Relaxed structures from a DFT study of S on O's site in Pb2ZrTiO6 (R3m)

They can include metastable forms and reference structures, such as a clean host or a free molecule. Learned potentials proposed many of the starting structures, and made any amorphous part.

A periodic cell (O35Pb12STi6Zr6, charge +1, atomic moments summing to 0.8 μB), relaxed in r2SCAN:
60
Lattice="5.7339 -6.621 -4.7477 -2.867 8.2762 -4.7477 5.7339 6.621 4.7477" pbc="T T T"
O 4.258 2.38 -7.61
Ti 2.834 1.693 -6.262
O 5.734 -1.567 -5.4
O 4.326 0.896 -5.254
O 2.892 3.336 -5.284
O 4.177 5.867 -5.312
O 6.958 5.767 -5.08
Pb 5.949 3.229 -4.928
S 1.07 6 -4.757
Zr 8.676 4.957 -3.973
Zr 5.646 -0.047 -3.837
Zr 3.078 4.83 -3.765
O 7.199 -0.997 -2.935
O 4.701 4.1 -2.917
O 1.483 8.895 -2.918
O 4.21 9.149 -2.865
O 0.162 1.695 -2.792
O 5.916 1.698 -2.799
O 7.355 4 -2.761
O 8.733 6.65 -2.791
O 7.258 9.053 -2.825
O 4.236 -0.887 -2.698
Pb 2.646 1.594 -2.667
O 1.643 3.935 -2.66
O 3.198 6.639 -2.731
Pb 6.019 -3.345 -2.551
Pb 5.783 6.59 -2.552
Pb 8.464 1.676 -2.502
Pb -0.167 6.724 -2.376
Ti 2.614 -1.559 -1.838
Ti 2.876 8.192 -1.574
Ti 8.648 -1.694 -1.493
Ti 5.726 3.241 -1.513
Ti -0.009 3.32 -1.537
O 4 12.604 -0.764
O 2.492 0.188 -0.746
O 8.475 0.013 -0.56
O 9.992 2.566 -0.606
O 5.825 5.01 -0.619
O 1.458 7.451 -0.566
O 2.806 9.96 -0.641
O 4.303 2.543 -0.543
O 7.191 2.56 -0.487
Pb 8.357 4.885 -0.452
O 7.192 7.513 -0.545
O 4.321 7.593 -0.476
O 1.321 2.677 -0.311
Pb 5.915 -0.122 -0.14
Pb 0.094 -0.033 -0.149
Pb 2.638 4.838 -0.144
Pb 5.805 9.83 -0.144
Zr 2.903 1.59 0.782
Zr 8.674 1.659 0.847
Zr 5.558 6.593 0.813
O 7.269 5.842 1.641
O 4.559 10.744 1.748
O 8.469 3.409 1.938
O 2.794 3.293 2.001
O 4.237 5.687 2.002
Pb 5.808 3.075 2.128

A periodic cell (O77Pb26STi13Zr13), relaxed in r2SCAN:
130
Lattice="11.4679 -3.3105 4.7477 8.6009 1.6552 -9.4954 2.867 8.2762 9.4954" pbc="T T T"
O 9.946 2.468 -7.597
Ti 8.616 1.643 -6.227
O 7.173 0.811 -5.306
O 10.056 0.823 -5.305
O 12.892 0.792 -5.338
O 15.75 0.84 -5.327
O 8.666 3.264 -5.26
Pb 11.508 3.176 -4.809
Zr 11.453 -0.053 -3.872
Zr 17.192 0.044 -3.854
Zr 8.779 4.888 -3.713
O 12.972 -0.949 -2.876
O 15.664 -0.861 -2.88
O 5.742 1.749 -2.852
O 11.576 1.683 -2.857
O 17.087 1.816 -2.943
O 18.698 -0.86 -2.843
O 10.21 3.899 -2.833
O 7.218 3.98 -2.787
O 12.823 4.082 -2.831
Pb 14.214 1.573 -2.501
Pb 8.597 1.646 -2.425
Pb 11.445 6.729 -2.405
Ti 16.844 3.486 -1.734
Ti 14.33 -1.663 -1.504
Ti 5.755 3.306 -1.493
Ti 11.483 3.304 -1.451
O 15.546 2.611 -0.695
O 16.885 5.084 -0.71
O 2.786 0.049 -0.616
O 8.549 -0.033 -0.554
O 14.311 -0.006 -0.578
O 10.019 2.418 -0.575
O 4.27 2.506 -0.605
O 12.838 2.426 -0.505
O 7.135 2.456 -0.517
S 18.548 2.6 -0.451
O 11.415 4.964 -0.546
O 12.925 7.447 -0.532
O 10.092 7.569 -0.535
Pb 5.735 -0.035 -0.051
Pb 17.293 -0.006 -0.025
Pb 11.475 0.051 -0.036
Pb 8.561 4.964 -0.013
Pb 14.287 4.967 -0.043
Zr 17.18 6.598 0.848
Zr 2.871 1.643 0.858
Zr 8.597 1.643 0.878
Zr 14.349 1.651 0.861
Zr 11.45 6.627 0.902
O 4.374 0.711 1.82
O 15.955 0.851 1.807
O 18.665 5.588 1.813
O 11.52 -1.556 1.891
O 10.125 0.749 1.862
O 7.077 0.786 1.899
O 12.843 0.788 1.898
O 2.884 3.396 1.87
O 8.634 3.402 1.873
O 14.356 3.412 1.867
O 7.195 5.686 1.874
O 12.916 5.716 1.934
O 9.874 5.816 1.854
O 15.625 5.792 1.853
O 11.502 8.389 1.894
O 20.297 3.339 2.006
Pb 8.58 -1.652 2.32
Pb 14.318 -1.634 2.304
Pb 5.752 3.31 2.269
Pb 11.479 3.319 2.315
Pb 17.177 3.308 2.3
Pb 14.336 8.223 2.304
Pb 8.579 8.299 2.301
Ti 5.723 -0.011 3.225
Ti 11.459 -0.004 3.248
Ti 8.577 4.982 3.246
Ti 14.316 4.941 3.251
Ti 20.065 4.959 3.256
O 5.627 1.658 4.12
O 7.178 4.095 4.146
O 4.342 4.222 4.113
O 10.076 4.213 4.139
O 10.016 -0.845 4.162
O 12.89 -0.785 4.201
O 17.201 1.648 4.18
O 11.411 1.662 4.165
O 12.93 4.072 4.198
O 18.673 4.105 4.197
O 15.789 4.171 4.168
O 8.543 6.625 4.18
O 14.296 6.598 4.178
O 19.988 6.637 4.16
Pb 8.551 1.672 4.584
Pb 14.284 1.644 4.712
Pb 11.455 6.583 4.708
Pb 17.24 6.606 4.704
Pb 22.908 6.616 4.733
Pb 5.734 6.709 4.687
Zr 11.401 3.288 5.63
Zr 17.168 3.307 5.619
Zr 5.587 3.39 5.558
Zr 8.601 8.295 5.622
O 7.138 2.429 6.4
O 9.773 2.576 6.531
O 15.6 2.491 6.591
O 11.533 5.049 6.613
O 5.791 5.07 6.649
O 17.268 5.051 6.624
O 4.336 7.339 6.616
O 10.084 7.343 6.631
O 12.791 7.401 6.632
O 7.034 7.457 6.598
O 12.879 2.337 6.661
Pb 14.274 4.977 7.046
Pb 8.523 5.068 6.992
Pb 11.615 -0.091 7.06
Ti 14.299 1.669 7.99
Ti 5.717 6.642 7.998
Ti 11.451 6.61 7.997
O 14.261 3.308 8.923
O 10.057 5.702 8.91
O 15.796 5.732 8.927
O 12.919 5.813 8.922
O 18.638 5.794 8.918
O 7.196 5.953 8.944
O 13.006 0.716 8.984
Pb 11.511 3.359 9.442
Zr 14.325 4.993 10.37
O 12.789 4.147 11.383
O 8.656 6.683 11.357

A periodic cell (O77Pb26STi13Zr13, charge +2), relaxed in r2SCAN:
130
Lattice="11.4679 -3.3105 4.7477 8.6009 1.6552 -9.4954 2.867 8.2762 9.4954" pbc="T T T"
O 9.974 2.432 -7.639
Ti 8.622 1.553 -6.3
O 10.008 0.645 -5.388
O 7.153 0.807 -5.334
O 12.878 0.867 -5.307
O 8.779 3.138 -5.264
O 15.754 0.856 -5.222
Pb 11.719 3.185 -4.909
Zr 11.449 -0.008 -3.879
Zr 8.831 4.579 -3.881
Zr 17.243 0.175 -3.766
O 5.619 1.755 -2.879
O 11.382 1.773 -2.944
O 12.895 3.988 -2.853
O 15.726 -0.9 -2.847
O 12.985 -0.844 -2.83
O 18.724 -0.847 -2.841
O 7.236 3.902 -2.809
O 17.299 1.779 -2.583
O 10.234 4.273 -2.608
Pb 14.186 1.77 -2.504
Pb 11.53 6.849 -2.516
Pb 8.605 1.517 -2.418
Ti 16.857 3.537 -1.724
Ti 14.365 -1.589 -1.505
Ti 5.79 3.309 -1.522
Ti 11.473 3.336 -1.452
O 15.509 2.706 -0.66
O 17.008 5.084 -0.664
O 9.964 7.297 -0.716
O 2.801 0.064 -0.64
O 12.811 2.272 -0.579
O 10.032 2.404 -0.578
O 4.236 2.563 -0.623
O 12.876 7.481 -0.585
O 8.586 -0.035 -0.546
O 14.419 -0.036 -0.499
O 7.092 2.38 -0.524
S 18.603 2.548 -0.46
O 11.613 4.838 -0.372
Pb 8.576 5.091 -0.084
Pb 5.796 -0.062 -0.05
Pb 17.159 -0.031 -0.041
Pb 11.468 0.114 -0.043
Pb 14.296 5.038 -0.042
Zr 2.944 1.611 0.834
Zr 11.448 6.638 0.824
Zr 8.605 1.715 0.859
Zr 14.323 1.694 0.862
O 19.344 3.171 0.936
Zr 17.229 6.611 0.892
O 4.434 0.738 1.824
O 15.944 0.918 1.814
O 11.392 8.407 1.799
O 7.162 0.709 1.931
O 10.091 0.734 1.872
O 12.825 0.769 1.899
O 2.867 3.381 1.861
O 8.595 3.413 1.882
O 14.21 3.455 1.866
O 7.203 5.726 1.881
O 18.755 5.705 1.888
O 9.901 5.798 1.851
O 15.675 5.756 1.887
O 11.451 -1.596 1.97
O 12.955 5.887 1.968
Pb 14.388 -1.628 2.279
Pb 8.605 -1.387 2.321
Pb 17.109 3.314 2.29
Pb 5.777 3.407 2.258
Pb 11.509 3.392 2.284
Pb 14.361 8.166 2.27
Pb 8.61 8.428 2.254
Ti 5.761 0.006 3.24
Ti 8.608 5.044 3.209
Ti 11.484 0.032 3.268
Ti 14.324 4.973 3.264
Ti 20.042 5.15 3.281
O 5.61 1.673 4.108
O 18.679 4.066 4.099
O 4.342 4.2 4.136
O 10.034 4.169 4.125
O 10.01 -0.78 4.232
O 17.224 1.634 4.171
O 11.426 1.694 4.17
O 7.205 4.069 4.159
O 15.737 4.097 4.162
O 12.863 4.196 4.21
O 8.574 6.61 4.216
O 14.412 6.597 4.228
O 12.847 -0.778 4.262
O 20.102 6.614 4.29
Pb 8.632 1.936 4.479
Pb 11.505 -3.192 4.691
Pb 14.394 1.594 4.684
Pb 11.492 6.587 4.657
Pb 17.225 6.729 4.734
Pb 5.739 6.784 4.651
Zr 11.456 3.308 5.619
Zr 17.193 3.336 5.588
Zr 5.649 3.436 5.563
Zr 8.603 8.282 5.608
O 7.12 2.308 6.39
O 9.742 2.656 6.497
O 15.647 2.451 6.584
O 11.416 5.07 6.634
O 17.148 5.073 6.59
O 4.319 7.312 6.579
O 12.805 7.386 6.647
O 7.022 7.455 6.6
O 12.873 2.329 6.674
O 5.789 5.053 6.698
O 10.097 7.433 6.665
Pb 11.783 -0.081 6.926
Pb 14.476 4.998 7.028
Pb 8.713 5.077 6.982
Ti 14.307 1.671 7.997
Ti 5.775 6.632 7.994
Ti 11.493 6.627 7.983
O 14.271 3.309 8.897
O 15.779 5.746 8.937
O 18.611 5.738 8.903
O 10.045 5.768 8.931
O 13.022 0.7 8.976
O 12.87 5.755 8.957
O 7.166 5.942 9.012
Pb 11.586 3.552 9.259
Zr 14.334 5.031 10.38
O 12.816 3.885 11.311
O 8.65 6.688 11.418

A periodic cell (O77Pb26STi13Zr13, charge +4), relaxed in r2SCAN:
130
Lattice="11.4679 -3.3105 4.7477 8.6009 1.6552 -9.4954 2.867 8.2762 9.4954" pbc="T T T"
O 9.926 2.482 -7.588
Ti 8.674 1.445 -6.385
O 7.177 0.787 -5.36
O 15.748 0.714 -5.335
O 12.891 0.855 -5.307
O 8.304 3.334 -5.318
O 10.001 0.963 -5.193
Pb 11.578 3.182 -4.844
Zr 11.501 -0.029 -3.892
Zr 17.273 0.028 -3.838
Zr 8.688 4.958 -3.756
O 18.718 -1.145 -3.015
O 16.934 1.874 -2.989
O 15.742 -0.882 -2.877
O 11.443 1.718 -2.852
O 5.743 1.777 -2.914
O 10.135 4.031 -2.89
O 12.832 4.033 -2.882
O 13.026 -0.843 -2.821
O 7.117 4.203 -2.722
Pb 8.767 1.58 -2.497
Pb 14.391 1.567 -2.5
Pb 11.586 6.667 -2.459
Ti 16.979 3.497 -1.7
Ti 5.799 3.3 -1.488
Ti 11.508 3.291 -1.515
S 18.499 0.855 -1.116
O 8.65 -0.003 -0.569
O 14.477 0.003 -0.56
O 4.254 2.519 -0.585
O 10.025 2.486 -0.575
O 15.79 2.494 -0.595
O 11.48 4.952 -0.607
O 12.931 7.399 -0.575
O 2.924 -0.043 -0.532
O 12.879 2.446 -0.535
O 7.107 2.459 -0.5
O 10.026 7.452 -0.536
O 17.351 4.839 -0.449
Pb 14.317 5.059 -0.06
Pb 5.802 -0.029 -0.039
Pb 11.45 0.013 -0.034
Pb 8.616 4.938 -0.033
Pb 16.609 -0.313 0.07
Zr 11.462 6.57 0.839
Zr 2.929 1.595 0.879
Zr 8.633 1.642 0.858
Zr 14.286 1.762 0.867
Zr 17.242 6.564 0.853
O 15.841 0.763 1.824
O 2.768 3.419 1.828
O 19.98 3.444 1.832
O 12.943 5.628 1.839
O 7.254 5.712 1.849
O 11.445 -1.558 1.882
O 7.122 0.725 1.895
O 4.432 0.837 1.927
O 10.143 0.798 1.899
O 12.851 0.756 1.911
O 8.518 3.368 1.904
O 9.983 5.647 1.885
O 15.633 5.837 1.896
O 18.738 5.826 1.936
O 14.391 3.408 1.953
O 11.623 8.258 1.955
Pb 5.867 3.261 2.237
Pb 14.535 8.154 2.234
Pb 8.609 8.409 2.236
Pb 8.62 -1.71 2.296
Pb 17.279 3.223 2.286
Pb 11.463 3.458 2.29
Pb 14.265 -1.656 2.353
Ti 5.781 -0.017 3.244
Ti 11.486 0.023 3.208
Ti 8.568 4.988 3.244
Ti 14.358 4.943 3.263
Ti 20.082 4.962 3.256
O 12.847 -0.904 4.201
O 10.004 -0.806 4.192
O 5.819 1.623 4.218
O 17.094 1.664 4.2
O 4.203 4.062 4.181
O 9.972 4.093 4.207
O 18.613 4.141 4.181
O 7.093 4.192 4.159
O 12.851 4.18 4.193
O 8.546 6.614 4.188
O 20.018 6.615 4.196
O 14.225 6.659 4.156
O 11.435 1.589 4.273
O 15.733 4.174 4.253
Pb 8.699 1.589 4.537
Pb 11.504 -3.263 4.624
Pb 14.503 1.656 4.626
Pb 17.421 6.636 4.59
Pb 5.788 6.623 4.7
Pb 11.601 6.575 4.66
Zr 5.666 3.335 5.55
Zr 11.409 3.334 5.617
Zr 17.205 3.31 5.638
Zr 8.693 8.217 5.589
Pb 11.881 0.237 6.618
O 12.954 2.437 6.613
O 5.589 5.091 6.562
O 11.507 5.056 6.648
O 7.147 7.315 6.61
O 12.816 7.414 6.625
O 9.993 2.309 6.709
O 15.659 2.443 6.655
O 7.233 2.715 6.72
O 17.276 5.054 6.692
O 10.121 7.363 6.661
O 4.406 7.452 6.67
Pb 14.228 4.844 7.026
Pb 8.623 5.137 7.002
Ti 17.085 6.546 7.882
Ti 14.332 1.646 8.011
Ti 5.756 6.612 7.975
Ti 11.496 6.617 8.004
O 12.745 0.842 8.865
O 7.159 5.678 8.87
O 10.025 5.822 8.938
O 12.902 5.753 8.936
O 15.774 5.787 8.936
O 14.3 3.281 8.95
O 18.702 5.935 8.967
Pb 11.528 3.363 9.432
Zr 14.349 4.966 10.383
O 8.505 6.71 11.345
O 12.83 4.083 11.401

A periodic cell (O77Pb26STi13Zr13, charge +1, atomic moments summing to 0.8 μB), relaxed in r2SCAN:
130
Lattice="11.4679 -3.3105 4.7477 8.6009 1.6552 -9.4954 2.867 8.2762 9.4954" pbc="T T T"
O 9.903 2.552 -7.572
Ti 8.59 1.666 -6.22
O 12.926 0.737 -5.328
O 7.184 0.779 -5.307
O 10.056 0.932 -5.262
O 8.477 3.326 -5.282
Pb 11.498 3.211 -4.837
Zr 11.451 -0.035 -3.874
Zr 17.189 0.08 -3.847
Zr 8.771 4.92 -3.708
O 12.94 -0.988 -2.883
O 18.646 -0.955 -2.869
O 15.631 -0.791 -2.87
O 5.839 1.79 -2.892
O 7.084 4.186 -2.859
O 12.702 4.213 -2.879
O 11.671 1.689 -2.839
O 17.292 1.813 -2.848
O 10.083 3.777 -2.804
Pb 14.173 1.585 -2.508
Pb 8.592 1.654 -2.435
Pb 11.448 6.75 -2.426
Ti 16.831 3.464 -1.734
Ti 14.343 -1.637 -1.505
Ti 5.732 3.328 -1.494
Ti 11.47 3.326 -1.464
O 16.776 5.105 -0.73
O 14.213 0.001 -0.568
O 2.724 0.062 -0.607
O 4.349 2.426 -0.578
O 15.727 2.492 -0.605
O 7.225 2.57 -0.573
O 12.938 2.563 -0.55
O 8.493 -0.038 -0.53
O 10.117 2.333 -0.534
S 18.784 2.991 -0.494
O 11.327 4.976 -0.548
O 12.978 7.394 -0.514
O 10.132 7.683 -0.522
Pb 5.692 -0.021 -0.051
Pb 14.252 4.987 -0.05
Pb 17.278 -0.003 -0.018
Pb 11.449 0.091 -0.035
Pb 8.548 4.986 -0.025
Zr 17.147 6.606 0.845
Zr 2.851 1.648 0.863
Zr 8.582 1.663 0.882
Zr 14.336 1.667 0.868
Zr 11.437 6.651 0.896
O 4.312 0.633 1.826
O 18.649 5.562 1.801
O 11.586 -1.552 1.916
O 10.048 0.679 1.89
O 15.841 0.752 1.867
O 7.016 0.894 1.901
O 12.755 0.888 1.871
O 2.974 3.41 1.873
O 8.717 3.417 1.879
O 14.429 3.423 1.885
O 7.136 5.628 1.899
O 12.861 5.656 1.934
O 9.821 5.91 1.854
O 15.58 5.873 1.866
O 11.593 8.392 1.923
O 20.364 3.303 2.101
Pb 8.549 -1.62 2.325
Pb 14.327 -1.615 2.303
Pb 5.726 3.312 2.258
Pb 11.46 3.333 2.294
Pb 17.165 3.29 2.283
Pb 14.285 8.246 2.287
Pb 8.577 8.341 2.276
Ti 5.702 0.003 3.229
Ti 8.577 4.998 3.241
Ti 11.445 0.015 3.257
Ti 14.314 4.948 3.257
Ti 20.046 4.959 3.259
O 5.517 1.674 4.115
O 4.397 4.323 4.114
O 10.12 4.303 4.12
O 10.073 -0.896 4.197
O 7.182 -0.718 4.196
O 12.942 -0.685 4.202
O 11.326 1.677 4.176
O 17.121 1.664 4.191
O 7.248 4.015 4.186
O 12.955 4.034 4.216
O 18.692 4.082 4.211
O 15.815 4.252 4.177
O 8.464 6.635 4.197
O 14.183 6.614 4.187
O 19.939 6.65 4.156
O 1.629 3.921 4.275
Pb 8.547 1.739 4.552
Pb 14.282 1.655 4.707
Pb 11.471 6.574 4.674
Pb 17.237 6.616 4.694
Pb 22.862 6.622 4.71
Pb 5.76 6.702 4.678
Zr 11.402 3.3 5.624
Zr 17.157 3.32 5.632
Zr 5.587 3.403 5.561
Zr 8.6 8.296 5.623
O 7.008 2.249 6.442
O 9.66 2.729 6.465
O 15.539 2.596 6.6
O 11.579 5.06 6.601
O 17.323 5.06 6.635
O 4.297 7.287 6.631
O 6.994 7.555 6.611
O 12.811 2.27 6.682
O 5.875 5.072 6.655
O 10.056 7.327 6.66
O 12.769 7.467 6.668
Pb 11.585 -0.078 7.02
Pb 8.557 5.033 6.964
Pb 14.321 4.977 7.026
Ti 14.284 1.661 8.004
Ti 5.723 6.658 8.008
Ti 11.456 6.657 7.966
O 14.144 3.298 8.941
O 10.121 5.593 8.914
O 15.811 5.682 8.921
O 12.899 5.806 8.938
O 18.67 5.892 8.936
O 7.232 6.043 8.968
Pb 11.558 3.643 9.435
Zr 14.377 5.028 10.369
O 12.744 4.194 11.336
O 8.753 6.695 11.355

A periodic cell (O77Pb26STi13Zr13, charge +3, atomic moments summing to 0.8 μB), relaxed in r2SCAN:
130
Lattice="11.4679 -3.3105 4.7477 8.6009 1.6552 -9.4954 2.867 8.2762 9.4954" pbc="T T T"
O 9.903 2.5 -7.638
Ti 8.663 1.467 -6.391
O 7.178 0.793 -5.356
O 15.773 0.741 -5.345
O 12.911 0.814 -5.325
O 8.431 3.358 -5.335
O 10.009 0.962 -5.234
Pb 11.572 3.207 -4.85
Zr 11.495 -0.031 -3.903
Zr 17.259 0.029 -3.855
Zr 8.712 4.973 -3.775
O 18.683 -1.133 -2.99
O 16.995 1.866 -2.969
O 13.022 -0.859 -2.87
O 15.728 -0.874 -2.865
O 11.507 1.722 -2.879
O 10.091 3.977 -2.855
O 12.785 4.098 -2.908
O 5.711 1.73 -2.835
O 7.056 4.203 -2.834
Pb 14.35 1.549 -2.497
Pb 8.751 1.6 -2.485
Pb 11.604 6.694 -2.481
Ti 16.982 3.483 -1.704
Ti 14.263 -1.705 -1.552
Ti 5.808 3.282 -1.533
Ti 11.519 3.306 -1.526
S 18.786 1.05 -1.247
O 2.931 -0.028 -0.562
O 8.589 -0.007 -0.575
O 14.354 -0.009 -0.572
O 10.078 2.419 -0.577
O 15.841 2.449 -0.561
O 4.288 2.522 -0.557
O 7.177 2.51 -0.554
O 12.926 2.481 -0.574
O 11.475 4.948 -0.593
O 12.928 7.412 -0.586
O 17.364 4.824 -0.451
O 10.034 7.468 -0.549
Pb 5.845 -0.066 -0.065
Pb 11.495 0.051 -0.085
Pb 14.303 5.038 -0.059
Pb 16.754 -0.211 -0.004
Pb 8.606 4.945 -0.023
Zr 11.457 6.581 0.831
Zr 17.243 6.556 0.837
Zr 2.954 1.576 0.867
Zr 8.633 1.646 0.853
Zr 14.328 1.732 0.858
O 2.826 3.411 1.83
O 19.955 3.436 1.836
O 12.944 5.663 1.836
O 11.457 -1.549 1.876
O 15.781 0.747 1.895
O 4.412 0.798 1.937
O 7.099 0.761 1.878
O 10.112 0.781 1.907
O 12.798 0.807 1.863
O 8.559 3.385 1.879
O 14.358 3.42 1.917
O 7.247 5.707 1.859
O 9.968 5.691 1.879
O 15.639 5.838 1.883
O 18.765 5.835 1.903
O 11.611 8.292 1.924
Pb 5.859 3.293 2.248
Pb 14.532 8.143 2.23
Pb 8.58 -1.709 2.292
Pb 14.37 -1.66 2.334
Pb 17.313 3.214 2.267
Pb 11.502 3.419 2.285
Pb 8.589 8.396 2.25
Ti 11.493 -0.002 3.142
Ti 5.776 -0.007 3.239
Ti 14.359 4.94 3.247
Ti 8.596 4.985 3.248
Ti 20.088 4.981 3.249
O 4.28 4.101 4.135
O 14.239 6.654 4.146
O 12.877 -0.85 4.185
O 10.046 -0.807 4.218
O 5.772 1.616 4.223
O 11.418 1.602 4.247
O 17.117 1.666 4.183
O 10.006 4.104 4.184
O 18.631 4.143 4.172
O 7.135 4.151 4.165
O 12.86 4.171 4.182
O 15.742 4.172 4.219
O 8.571 6.597 4.194
O 20.053 6.627 4.177
Pb 8.77 1.597 4.533
Pb 11.487 -3.272 4.626
Pb 14.605 1.626 4.577
Pb 5.784 6.637 4.676
Pb 11.558 6.587 4.665
Pb 17.32 6.64 4.654
Zr 5.679 3.341 5.543
Zr 11.449 3.342 5.614
Zr 17.226 3.322 5.62
Zr 8.666 8.255 5.587
Pb 11.939 0.226 6.37
O 15.661 2.471 6.609
O 5.6 5.094 6.56
O 11.481 5.07 6.627
O 17.227 5.07 6.646
O 7.132 7.323 6.598
O 10.095 7.343 6.632
O 4.401 7.444 6.648
O 12.797 7.444 6.629
O 9.95 2.367 6.652
O 12.946 2.435 6.653
O 7.171 2.66 6.769
Pb 14.344 4.825 7.017
Pb 8.663 5.148 6.972
Ti 14.324 1.634 8.013
Ti 5.767 6.606 7.961
Ti 11.511 6.614 7.984
O 14.349 3.3 8.929
O 7.167 5.694 8.864
O 12.88 5.746 8.931
O 10.019 5.812 8.912
O 15.745 5.789 8.908
O 18.63 5.826 8.944
O 12.884 0.843 8.961
Pb 11.538 3.368 9.42
Zr 14.355 4.975 10.367
O 8.551 6.704 11.326
O 12.846 4.058 11.373

A periodic cell (O77Pb26STi13Zr13, charge +6), relaxed in r2SCAN:
130
Lattice="11.4679 -3.3105 4.7477 8.6009 1.6552 -9.4954 2.867 8.2762 9.4954" pbc="T T T"
O 9.859 2.487 -7.65
Ti 8.735 1.598 -6.192
O 10.065 0.72 -5.339
O 7.213 0.78 -5.323
O 12.903 0.913 -5.246
O 8.723 3.191 -5.167
Pb 11.663 3.181 -4.862
Zr 17.021 -0.142 -4.268
Zr 8.76 4.832 -3.855
Zr 11.502 -0.04 -3.84
O 15.723 -0.88 -2.917
O 11.419 1.791 -2.89
O 12.769 4.14 -2.89
O 5.762 1.802 -2.845
O 13.024 -0.743 -2.733
O 17.274 1.517 -2.65
O 10.078 4.177 -2.63
O 18.549 -0.506 -2.543
Pb 14.277 1.412 -2.541
Pb 8.783 1.583 -2.47
Pb 11.575 6.593 -2.424
S 18.26 0.77 -1.761
Ti 14.365 -1.713 -1.574
Ti 17 3.597 -1.609
Ti 11.543 3.328 -1.472
Ti 5.76 3.302 -1.416
O 8.572 0.042 -0.56
O 2.77 0.06 -0.577
O 13.042 2.483 -0.65
O 7.266 2.625 -0.565
O 9.99 7.293 -0.649
O 14.527 0.024 -0.533
O 4.395 2.495 -0.461
O 10.163 2.453 -0.492
O 11.631 4.96 -0.464
O 17.113 5.057 -0.533
O 12.891 7.518 -0.533
O 16.157 2.439 -0.382
Pb 5.784 -0.052 -0.081
Pb 11.488 -0.013 -0.003
Pb 8.649 4.903 -0.041
Pb 14.211 5.102 0.001
Pb 16.807 -0.098 0.208
Zr 8.646 1.637 0.841
Zr 2.895 1.625 0.865
Zr 14.295 1.771 0.858
Zr 17.198 6.611 0.892
Zr 11.414 6.671 0.906
O 18.397 0.977 1.659
O 19.871 3.414 1.747
O 11.254 8.524 1.78
O 5.791 -1.488 1.904
O 4.375 0.795 1.917
O 12.831 0.84 1.859
O 7.072 0.967 1.943
O 14.283 3.498 1.902
O 7.26 5.706 1.893
O 18.749 5.89 1.941
O 11.559 -1.577 1.954
O 10.095 0.737 1.955
O 15.738 0.738 1.963
O 2.843 3.388 1.966
O 8.691 3.358 1.973
O 9.954 5.77 1.955
O 12.988 5.937 1.965
O 15.668 5.885 1.983
Pb 17.308 3.144 2.162
Pb 5.768 3.201 2.226
Pb 14.206 -1.471 2.309
Pb 14.394 8.087 2.271
Pb 8.651 8.235 2.305
Pb 11.402 3.3 2.353
Ti 5.675 -0.013 3.188
Ti 20.054 4.823 3.162
Ti 11.383 0.001 3.301
Ti 14.299 4.936 3.297
Ti 8.575 4.984 3.265
O 12.968 -0.683 4.225
O 7.188 -0.647 4.215
O 5.681 1.714 4.161
Pb 8.385 1.723 4.232
O 11.41 1.676 4.229
O 17.217 1.694 4.164
O 7.177 4.063 4.181
O 12.866 4.155 4.244
O 18.598 4.181 4.183
O 20.17 6.514 4.164
O 8.53 6.62 4.218
O 9.976 4.134 4.297
O 4.264 4.229 4.265
O 15.725 4.18 4.271
O 14.402 6.617 4.281
O 10.132 -0.86 4.354
Pb 17.095 6.322 4.518
Pb 14.313 1.767 4.597
Pb 11.512 6.573 4.719
Pb 5.824 6.686 4.708
Zr 17.226 3.251 5.622
Zr 5.693 3.356 5.613
Zr 8.67 8.312 5.6
Zr 11.318 3.308 5.691
O 12.96 2.376 6.535
O 7.214 2.323 6.585
O 17.17 5.069 6.625
O 4.413 7.347 6.614
O 7.147 7.375 6.638
Pb 11.974 0.235 6.718
O 15.643 2.476 6.66
O 5.808 5.04 6.71
O 11.531 5.032 6.726
O 10.083 7.334 6.653
O 12.78 7.469 6.657
O 10.076 2.224 6.973
Pb 14.347 4.899 7.013
Pb 8.528 5.277 7.022
Ti 14.423 1.685 7.992
Ti 11.489 6.612 8.01
Ti 5.741 6.674 7.995
O 12.739 0.936 8.896
O 14.217 3.36 8.881
O 15.817 5.786 8.937
O 7.193 5.943 8.994
O 10.045 5.912 9.024
O 18.68 5.854 8.962
O 12.889 5.892 9.057
Pb 11.655 3.251 9.335
Pb 3.034 8.251 9.31
Zr 14.404 4.966 10.365
O 12.826 4.085 11.332
Pb 11.495 6.304 11.412
